Trigonal Sr4OSe3 from first principles

Sr4OSe3 was modelled from Sr4SSe3 (R-3m) by replacing S by O.

Method
r2SCAN: meta-GGA DFT (our DFT code), gave the structure
G0W0@r2SCAN: many-body GW (VASP), at the r2SCAN geometry
PBEsol: plane-wave DFT (our DFT code), relaxed for itself

Computing times, on virtual CPUs of a shared AMD EPYC server
Method | k-points | One run
r2SCAN (our DFT code) | 7×7×7 | 78 s on 1 CPU
PBEsol (our DFT code) | 7×7×7 | 47 s on 1 CPU
r2SCAN+D3(BJ) (our DFT code) | 7×7×7 | 44 s on 1 CPU
HSE06 (our DFT code) | 4×4×4 | 58 s on 2 CPUs
MN15 (VASP) | 4×4×4 | not given
G0W0@r2SCAN (VASP) | 4×4×4 | not given
One run is the wall time to compute the 8-atom cell from scratch, at fixed geometry with those k-points, plus any analysis of its bands, orbitals and charges, which differs between methods.

A machine-learned potential finds that this structure, once disturbed, distorts and gains at least 11 meV per atom. The G0W0@r2SCAN gap is rough, as its basis and k-mesh aren't fully converged.

Structure
The crystal is trigonal (R-3m). Its primitive cell in POSCAR format:
Sr4OSe3
1.0
2.1122 3.6585 0
-2.1122 3.6585 0
0 -2.439 13.958
O Se Sr
1 3 4
Direct
0.5 0.5 0.5
0 0 0
0.2437 0.2437 0.7311
0.7563 0.7563 0.2689
0.1343 0.1343 0.4029
0.8657 0.8657 0.5971
0.3782 0.3782 0.1345
0.6218 0.6218 0.8655

Stability
At 0 K, r2SCAN finds no imaginary vibration at the zone centre, though the machine-learned potential SevenNet-l3i5 finds a vibration that is very soft or unstable.

Properties
Band gap (eV): r2SCAN gives 2.55, G0W0@r2SCAN gives 3.58, PBEsol gives 1.93
Formation energy (eV/atom): r2SCAN gives −2.402, PBEsol gives −2.146
Volume per atom (Å³): r2SCAN gives 26.97, PBEsol gives 26.05
Mean static permittivity: r2SCAN gives 22.9, PBEsol gives 24.8
Bulk modulus (GPa): PBEsol gives 51

In r2SCAN the gap is indirect; the valence edge is mainly Se p; the conduction edge is mainly Sr d.